Relaxed structures: Cs3LaI6

In Cs3LaI6, one I atom in 24 (5-fold site) was replaced by Cl, Se or Br. All runs used one cell of 40 atoms, in which the atoms and the lattice relaxed.

Cs3LaI6 (P42/m), relaxed in HSE06:
{"group": "P4_2/m", "cell": {"a": 10.786, "c": 8.919}, "sites": [["Cs", "2a", 0, 0, 0], ["Cs", "4j", 0.2323, 0.4176, 0], ["I", "4j", 0.2849, 0.4336, 0.5], ["I", "8k", 0.057, 0.7007, 0.2488], ["La", "2d", 0, 0.5, 0.5]]}

Cs3LaI6 (P42/m), relaxed in HISS:
{"group": "P4_2/m", "cell": {"a": 10.715, "c": 8.859}, "sites": [["Cs", "2a", 0, 0, 0], ["Cs", "4j", 0.2313, 0.4187, 0], ["I", "4j", 0.2864, 0.4341, 0.5], ["I", "8k", 0.0571, 0.7016, 0.2474], ["La", "2d", 0, 0.5, 0.5]]}

Cl substituting for I (5-fold site) in Cs3LaI6 (P42/m), 1 in 24, relaxed in HSE06:
40
Lattice="0.0475 -10.7528 -8.9852 -10.7821 -0.0538 -8.8627 10.8676 -0.0646 -8.9655" pbc="T T T"
Cs 0.146 -10.731 -22.408
I -3.083 -10.254 -20.129
I 0.779 -7.585 -20.128
Cs -6.111 -8.358 -18.047
Cs 4.596 -8.326 -18.037
I -2.973 -6.166 -18.035
La 0.079 -5.434 -17.87
I 3.16 -4.735 -17.765
I -3.173 -10.141 -15.673
I 7.629 -10.135 -15.729
I 0.632 -7.595 -15.618
I -0.599 -3.281 -15.633
Cs 8.412 -6.357 -13.519
Cs 2.558 -4.531 -13.526
I 6.177 -3.16 -13.547
La -5.339 -10.775 -13.441
Cs 0.08 -10.765 -13.443
I 4.777 -7.717 -13.383
I -4.584 -3.143 -13.428
La -5.336 -0.087 -13.354
I -6.078 -7.715 -13.34
Cs -8.205 -4.459 -13.303
Cs -2.423 -6.334 -13.222
I -3.17 -10.183 -11.203
I 10.31 -3.209 -11.232
I 3.325 -0.761 -11.184
I 0.829 -7.578 -11.134
I -0.389 -3.334 -11.112
I -7.491 -0.757 -11.124
I -3.06 -6.116 -9.112
Cs 0.018 -10.659 -8.951
Cs 0.058 -0.103 -8.926
La 0.049 -5.543 -8.802
Cs -4.448 -2.553 -8.814
Cs 6.302 -2.578 -8.828
I 3.119 -4.859 -8.467
Cl 0.164 -7.514 -6.913
I -0.654 -3.29 -6.661
I 3.262 -0.623 -6.72
I -7.585 -0.547 -6.693

Cl substituting for I (5-fold site) in Cs3LaI6 (P42/m), 1 in 24, relaxed in PBEsol:
40
Lattice="0.0375 -10.4525 -8.6886 -10.4875 -0.0526 -8.5803 10.5542 -0.0623 -8.6596" pbc="T T T"
Cs 0.122 -10.431 -21.687
I 0.802 -7.397 -19.504
I -2.995 -9.894 -19.442
Cs -6.034 -8.138 -17.461
I -2.935 -6.075 -17.467
Cs 4.365 -8.1 -17.422
La 0.062 -5.278 -17.285
I 3.088 -4.521 -17.206
I 7.415 -9.793 -15.251
I -3.066 -9.762 -15.185
I 3.176 -0.688 -15.179
I 0.704 -7.396 -15.073
I -0.672 -3.17 -15.076
Cs 2.476 -4.314 -13.089
I 6.076 -3.1 -13.086
La -5.198 -10.472 -12.992
Cs 0.067 -10.455 -13
I 4.56 -7.467 -12.954
Cs 8.168 -6.262 -13.046
I -4.408 -3.093 -12.986
I -5.989 -7.464 -12.875
Cs -2.353 -6.233 -12.798
Cs -8.004 -4.261 -12.842
I 9.901 -3.092 -10.884
I -3.065 -9.832 -10.79
I 0.863 -7.37 -10.814
I -0.482 -3.217 -10.777
I 3.189 -0.828 -10.773
I -7.332 -0.791 -10.726
I -3.013 -6.018 -8.8
Cs 0.022 -10.368 -8.658
Cs 6.192 -2.503 -8.553
Cs 0.043 -0.084 -8.632
La 0.043 -5.389 -8.502
Cs -4.236 -2.47 -8.535
I 3.063 -4.656 -8.162
Cl 0.205 -7.368 -6.641
I 3.133 -0.687 -6.531
I -0.694 -3.163 -6.406
La 5.283 -0.036 -4.345

Cl substituting for I (5-fold site) in Cs3LaI6 (P42/m), 1 in 24, relaxed in r2SCAN:
40
Lattice="0.0421 -10.6934 -8.8706 -10.7164 -0.0553 -8.7536 10.7927 -0.0646 -8.8446" pbc="T T T"
Cs 0.141 -10.659 -22.139
I -3.061 -10.134 -19.859
I 0.792 -7.546 -19.903
Cs -6.131 -8.321 -17.783
Cs 4.504 -8.288 -17.768
I -2.976 -6.185 -17.753
La 0.074 -5.402 -17.638
I 3.151 -4.665 -17.565
I -3.137 -10.053 -15.492
I 7.581 -10.056 -15.549
I 3.256 -0.688 -15.48
I 0.699 -7.568 -15.407
I -0.635 -3.255 -15.397
Cs 8.358 -6.379 -13.355
Cs 0.073 -10.705 -13.269
I 4.695 -7.66 -13.251
Cs 2.536 -4.46 -13.314
I 6.182 -3.161 -13.321
I -6.101 -7.663 -13.226
I -4.529 -3.146 -13.197
Cs -2.41 -6.346 -13.111
Cs -8.177 -4.403 -13.122
I 10.155 -3.177 -11.09
I -3.147 -10.065 -11.041
I 0.841 -7.538 -11.022
I -0.475 -3.295 -10.984
I -7.476 -0.769 -10.956
I 3.278 -0.798 -11.013
I -3.059 -6.138 -8.954
Cs 0.02 -10.598 -8.833
Cs 6.304 -2.557 -8.763
Cs -4.366 -2.535 -8.752
Cs 0.051 -0.09 -8.81
La 0.045 -5.509 -8.689
I 3.115 -4.776 -8.398
Cl 0.233 -7.498 -6.794
I 3.225 -0.685 -6.647
I -0.671 -3.259 -6.549
La -5.352 -0.027 -4.399
La 5.404 -0.035 -4.429

Cl substituting for I (5-fold site) in Cs3LaI6 (P42/m), 1 in 24, relaxed in HISS:
40
Lattice="0.0422 -10.6802 -8.9207 -10.725 -0.0558 -8.8024 10.8049 -0.0615 -8.8983" pbc="T T T"
Cs 0.128 -10.659 -22.257
I -3.062 -10.217 -19.973
I 0.771 -7.55 -19.994
I -2.985 -6.109 -17.954
Cs -6.058 -8.319 -17.938
Cs 4.601 -8.282 -17.933
La 0.066 -5.4 -17.744
I 3.145 -4.721 -17.615
I -3.155 -10.067 -15.575
I 7.576 -10.058 -15.639
I 0.594 -7.55 -15.485
I -0.61 -3.251 -15.509
Cs 2.528 -4.537 -13.459
Cs 8.381 -6.286 -13.392
I 6.124 -3.154 -13.449
I -4.578 -3.141 -13.365
La -5.312 -10.699 -13.34
Cs 0.072 -10.693 -13.346
I -6.02 -7.636 -13.197
I 4.766 -7.643 -13.244
Cs -8.178 -4.452 -13.214
Cs -2.386 -6.252 -13.108
I 10.267 -3.178 -11.17
I -3.141 -10.143 -11.103
I 0.828 -7.539 -11.068
I -0.355 -3.302 -11.055
I 3.293 -0.749 -11.085
I -7.462 -0.761 -11.031
I -3.058 -6.054 -9.092
Cs 0.012 -10.592 -8.882
Cs 0.054 -0.1 -8.86
Cs 6.213 -2.543 -8.77
La 0.046 -5.508 -8.74
Cs -4.469 -2.517 -8.736
I 3.114 -4.848 -8.363
Cl 0.132 -7.484 -6.85
I 3.225 -0.593 -6.685
I -7.546 -0.519 -6.661
I -0.654 -3.259 -6.602
La 5.413 -0.032 -4.461

Se substituting for I (5-fold site) in Cs3LaI6 (P42/m), 1 in 24, spin-polarized, relaxed in HSE06:
40
Lattice="0.0052 -10.871 -9.1222 -10.8021 -0.1109 -8.9831 10.8173 -0.1041 -9.0013" pbc="T T T"
Cs -0.008 -10.911 -22.695
I -3.189 -10.358 -20.413
I 0.664 -7.667 -20.38
Cs 0.014 -10.955 -18.163
Cs -6.065 -8.61 -18.12
I -3.014 -6.264 -18.101
La 0.058 -5.547 -18.087
I 3.154 -4.907 -17.981
Cs 4.583 -8.525 -17.898
I 7.501 -10.676 -15.958
I -3.239 -10.486 -15.915
I 0.612 -7.769 -15.882
I -0.567 -3.433 -15.806
I 3.208 -0.809 -15.74
I -6.121 -7.813 -13.943
I 4.795 -7.895 -13.805
Cs 2.493 -4.746 -13.771
La -5.437 -10.867 -13.653
Cs -2.473 -6.387 -13.683
Cs 0.018 -10.873 -13.625
Cs 8.36 -6.253 -13.521
Cs -8.302 -4.603 -13.509
La -5.395 -0.231 -13.469
I 6.011 -3.194 -13.274
I -4.709 -3.295 -13.117
I -3.258 -10.127 -11.459
I 0.694 -7.521 -11.382
I 10.245 -3.243 -11.297
I -0.558 -3.34 -11.246
I -7.573 -0.654 -11.206
I 3.238 -0.54 -11.218
Cs 6.156 -2.627 -9.249
Cs -0.041 -10.714 -9.149
Cs -4.365 -2.719 -9.109
La 0.101 -5.506 -8.961
I -2.925 -6.411 -8.656
I 3.168 -5.063 -8.468
Se -0.054 -7.659 -6.994
I -0.595 -3.239 -6.803
I 3.219 -0.81 -6.686

Se substituting for I (5-fold site) in Cs3LaI6 (P42/m), 1 in 24, spin-polarized, relaxed in PBEsol:
40
Lattice="0.0183 -10.5257 -8.7883 -10.4371 -0.1016 -8.6454 10.5033 -0.0693 -8.7252" pbc="T T T"
Cs 0.045 -10.524 -21.909
I 0.824 -7.442 -19.68
I -3.035 -9.949 -19.638
Cs 0.057 -10.572 -17.522
Cs -6.003 -8.313 -17.545
I -2.882 -6.192 -17.474
La 0.116 -5.338 -17.446
I 3.155 -4.623 -17.37
Cs 4.375 -8.235 -17.326
I 7.292 -10.233 -15.441
I -3.076 -9.958 -15.374
I 0.756 -7.497 -15.27
I 3.112 -0.836 -15.298
I -0.63 -3.253 -15.227
I -6.076 -7.535 -13.443
I 4.563 -7.594 -13.278
Cs -2.395 -6.309 -13.271
La -5.259 -10.514 -13.185
Cs 2.454 -4.408 -13.246
Cs 0.032 -10.498 -13.126
Cs 8.116 -6.19 -12.989
Cs -8.044 -4.338 -12.956
I 6.012 -3.08 -13.015
La -5.214 -0.221 -12.99
I -4.457 -3.227 -12.676
I -3.142 -9.702 -11.001
I 0.827 -7.285 -10.997
I -0.624 -3.217 -10.886
I 9.805 -3.089 -10.949
I -7.369 -0.777 -10.78
I 3.154 -0.712 -10.847
Cs 6.2 -2.541 -8.981
Cs -0.05 -10.334 -8.814
Cs -4.08 -2.623 -8.686
La 0.215 -5.282 -8.618
I -2.739 -6.358 -8.242
I 3.225 -4.749 -8.129
Se -0.037 -7.387 -6.707
I -0.646 -3.069 -6.519
I 3.086 -0.805 -6.532

Se substituting for I (5-fold site) in Cs3LaI6 (P42/m), 1 in 24, spin-polarized, relaxed in r2SCAN:
40
Lattice="0.0259 -10.7689 -8.9613 -10.672 -0.0842 -8.8307 10.7217 -0.0838 -8.8902" pbc="T T T"
Cs 0.075 -10.801 -22.315
I 0.778 -7.612 -20.054
I -3.105 -10.189 -20.041
Cs 0.058 -10.832 -17.857
Cs -6.128 -8.474 -17.885
I -2.975 -6.28 -17.818
La 0.079 -5.471 -17.793
Cs 4.462 -8.397 -17.718
I 3.16 -4.742 -17.747
I 7.51 -10.358 -15.704
I -3.149 -10.205 -15.654
I 0.724 -7.659 -15.584
I 3.207 -0.846 -15.574
I -0.633 -3.344 -15.54
I -6.186 -7.742 -13.664
I 4.672 -7.775 -13.514
Cs -2.454 -6.434 -13.456
Cs 2.499 -4.543 -13.472
La -5.345 -10.774 -13.425
Cs 0.047 -10.756 -13.39
Cs 8.288 -6.331 -13.314
La -5.307 -0.174 -13.277
Cs -8.201 -4.449 -13.237
I 6.114 -3.157 -13.225
I -4.55 -3.236 -13.076
I -3.195 -9.979 -11.213
I 0.779 -7.483 -11.19
I -0.585 -3.29 -11.098
I 10.051 -3.203 -11.149
I 3.228 -0.716 -11.061
I -7.484 -0.758 -11.035
Cs 0.002 -10.647 -8.984
Cs 6.279 -2.587 -9.027
Cs -4.254 -2.637 -8.888
La 0.112 -5.439 -8.803
I -2.919 -6.349 -8.569
I 3.179 -4.88 -8.369
Se 0.133 -7.594 -6.816
I -0.647 -3.181 -6.652
I 3.195 -0.787 -6.661

Se substituting for I (5-fold site) in Cs3LaI6 (P42/m), 1 in 24, spin-polarized, relaxed in HISS:
40
Lattice="0.0205 -10.7707 -9.0296 -10.7067 -0.0829 -8.9061 10.7176 -0.111 -8.9188" pbc="T T T"
Cs 0.028 -10.831 -22.459
I -3.138 -10.205 -20.202
I 0.682 -7.61 -20.199
Cs 0.031 -10.853 -17.976
I -3.017 -6.209 -17.961
Cs -6.034 -8.516 -17.921
La 0.043 -5.486 -17.926
I 3.123 -4.811 -17.826
Cs 4.51 -8.417 -17.736
I 7.495 -10.468 -15.81
I -3.173 -10.353 -15.768
I 0.628 -7.687 -15.715
I -0.613 -3.374 -15.653
I 3.183 -0.849 -15.603
I -6.087 -7.728 -13.821
I 4.726 -7.789 -13.679
Cs 2.467 -4.661 -13.64
La -5.359 -10.769 -13.505
Cs 0.039 -10.766 -13.491
Cs -2.451 -6.346 -13.512
Cs 8.29 -6.247 -13.413
Cs -8.221 -4.527 -13.384
La -5.335 -0.178 -13.363
I -4.625 -3.235 -13.051
I 5.993 -3.187 -13.118
I -3.195 -10.007 -11.316
I 0.7 -7.48 -11.284
I -0.526 -3.29 -11.166
I 10.137 -3.224 -11.221
I -7.504 -0.649 -11.102
I 3.203 -0.558 -11.091
Cs 0.007 -10.673 -9.06
Cs 6.118 -2.598 -9.111
Cs -4.344 -2.64 -9.047
La 0.061 -5.469 -8.883
I -2.98 -6.266 -8.683
I 3.129 -5.011 -8.369
Se 0.085 -7.647 -6.887
I -0.61 -3.214 -6.717
I 3.195 -0.811 -6.654

Br substituting for I (5-fold site) in Cs3LaI6 (P42/m), 1 in 24, relaxed in HSE06:
40
Lattice="0.0447 -10.7894 -8.9919 -10.7677 -0.0509 -8.8756 10.8434 -0.0647 -8.9676" pbc="T T T"
Cs 0.128 -10.799 -22.408
I -3.095 -10.254 -20.15
I 0.79 -7.612 -20.128
I -2.987 -6.184 -18.084
Cs -6.14 -8.376 -17.968
Cs 4.593 -8.353 -17.956
La 0.071 -5.461 -17.886
I 3.148 -4.764 -17.732
I -3.179 -10.23 -15.701
I 7.61 -10.224 -15.742
I -0.633 -3.309 -15.656
I 0.594 -7.625 -15.629
I 3.268 -0.689 -15.639
Cs 2.555 -4.56 -13.563
Cs 0.075 -10.806 -13.451
I 4.757 -7.756 -13.468
I -6.06 -7.744 -13.467
La -5.335 -10.81 -13.445
Cs 8.377 -6.358 -13.43
Cs -8.236 -4.544 -13.43
I 6.162 -3.16 -13.412
La -5.342 -0.092 -13.361
I -4.621 -3.158 -13.347
Cs -2.431 -6.34 -13.246
I -3.158 -10.167 -11.226
I -0.402 -3.314 -11.159
I 10.311 -3.237 -11.246
I 3.313 -0.685 -11.16
I 0.81 -7.593 -11.143
I -7.491 -0.702 -11.108
I -3.043 -6.134 -9.131
Cs 0.028 -10.729 -8.966
La 0.05 -5.503 -8.864
Cs -4.461 -2.559 -8.891
Cs 6.304 -2.569 -8.936
Cs 0.049 -0.082 -8.93
I 3.12 -4.807 -8.586
Br 0.313 -7.543 -6.799
I -0.677 -3.285 -6.7
I 3.243 -0.657 -6.707

Br substituting for I (5-fold site) in Cs3LaI6 (P42/m), 1 in 24, relaxed in PBEsol:
40
Lattice="0.0414 -10.4777 -8.6838 -10.4654 -0.0376 -8.5883 10.5326 -0.053 -8.6696" pbc="T T T"
Cs 0.118 -10.474 -21.669
I 0.825 -7.401 -19.499
I -2.994 -9.88 -19.444
I -2.942 -6.064 -17.503
Cs -6.055 -8.135 -17.368
Cs 4.372 -8.105 -17.352
La 0.062 -5.285 -17.294
I 3.087 -4.534 -17.155
I 7.409 -9.841 -15.251
I -3.061 -9.825 -15.202
I 3.164 -0.729 -15.169
I 0.67 -7.409 -15.076
I -0.692 -3.174 -15.094
Cs 2.478 -4.332 -13.101
La -5.185 -10.489 -12.988
Cs 0.069 -10.484 -12.999
I -5.969 -7.477 -12.998
I 4.544 -7.495 -13.008
Cs 8.139 -6.248 -12.984
I 6.064 -3.085 -12.966
Cs -8.017 -4.314 -12.947
I -4.422 -3.088 -12.911
La -5.199 -0.076 -12.929
Cs -2.356 -6.226 -12.824
I 9.918 -3.108 -10.899
I -3.046 -9.809 -10.801
I 0.846 -7.383 -10.816
I -0.481 -3.183 -10.821
I 3.183 -0.745 -10.76
I -7.32 -0.752 -10.716
I -2.99 -6.02 -8.826
Cs 0.034 -10.421 -8.659
Cs 6.201 -2.482 -8.652
La 0.05 -5.336 -8.562
Cs -4.248 -2.465 -8.607
Cs 0.04 -0.057 -8.637
I 3.07 -4.598 -8.282
Br 0.379 -7.368 -6.527
I 3.123 -0.704 -6.527
I -0.72 -3.152 -6.438

Br substituting for I (5-fold site) in Cs3LaI6 (P42/m), 1 in 24, relaxed in r2SCAN:
40
Lattice="0.0342 -10.7145 -8.8646 -10.7047 -0.0411 -8.7738 10.7601 -0.054 -8.8406" pbc="T T T"
Cs 0.106 -10.704 -22.117
I -3.092 -10.12 -19.861
I 0.781 -7.553 -19.898
I -3 -6.183 -17.775
Cs -6.185 -8.309 -17.709
Cs 4.477 -8.289 -17.701
La 0.055 -5.406 -17.647
I 3.129 -4.665 -17.553
I -3.15 -10.091 -15.503
I 7.56 -10.09 -15.538
I 3.231 -0.725 -15.466
I 0.668 -7.572 -15.411
I -0.664 -3.258 -15.412
Cs 0.058 -10.725 -13.266
I -6.103 -7.678 -13.312
I 4.662 -7.679 -13.283
Cs 8.311 -6.365 -13.286
Cs 2.522 -4.462 -13.321
Cs -8.203 -4.451 -13.225
I -4.558 -3.137 -13.171
I 6.162 -3.144 -13.24
La -5.322 -0.074 -13.195
Cs -2.435 -6.344 -13.132
I 10.139 -3.192 -11.091
I -3.151 -10.049 -11.047
I 0.801 -7.54 -11.032
I -0.516 -3.265 -11.022
I -7.48 -0.728 -10.957
I 3.255 -0.739 -10.998
I -3.047 -6.147 -8.938
Cs 0.024 -10.648 -8.837
Cs -4.374 -2.531 -8.8
Cs 6.316 -2.539 -8.822
Cs 0.036 -0.063 -8.815
La 0.04 -5.455 -8.744
I 3.108 -4.706 -8.533
Br 0.412 -7.508 -6.687
I -0.694 -3.241 -6.578
I 3.208 -0.696 -6.64
La -5.35 -0.022 -4.403

Br substituting for I (5-fold site) in Cs3LaI6 (P42/m), 1 in 24, relaxed in HISS:
40
Lattice="0.0367 -10.7193 -8.918 -10.7101 -0.0449 -8.819 10.7676 -0.0608 -8.8887" pbc="T T T"
Cs 0.105 -10.713 -22.24
I -3.086 -10.187 -19.982
I 0.765 -7.57 -19.982
I -3.002 -6.124 -17.959
Cs -6.092 -8.33 -17.828
Cs 4.573 -8.307 -17.811
La 0.055 -5.418 -17.744
I 3.13 -4.738 -17.578
I -3.157 -10.169 -15.597
I 7.553 -10.165 -15.634
I 0.565 -7.579 -15.489
I -0.642 -3.268 -15.517
I 3.233 -0.67 -15.536
Cs 2.515 -4.556 -13.467
I -6.018 -7.671 -13.366
I 4.73 -7.685 -13.351
La -5.311 -10.736 -13.342
Cs 0.06 -10.734 -13.345
Cs 8.329 -6.282 -13.291
Cs -8.209 -4.53 -13.343
I 6.1 -3.152 -13.291
La -5.324 -0.083 -13.266
I -4.614 -3.146 -13.239
Cs -2.411 -6.264 -13.128
I 10.253 -3.208 -11.165
I -3.138 -10.11 -11.121
I 0.789 -7.549 -11.077
I -0.397 -3.275 -11.086
I 3.268 -0.664 -11.056
I -7.472 -0.683 -11.014
I -3.05 -6.079 -9.088
Cs 0.022 -10.661 -8.894
Cs 6.22 -2.538 -8.868
Cs 0.037 -0.074 -8.861
La 0.038 -5.465 -8.795
Cs -4.469 -2.524 -8.844
I 3.107 -4.791 -8.497
Br 0.284 -7.51 -6.732
I 3.205 -0.65 -6.666
I -0.678 -3.255 -6.629
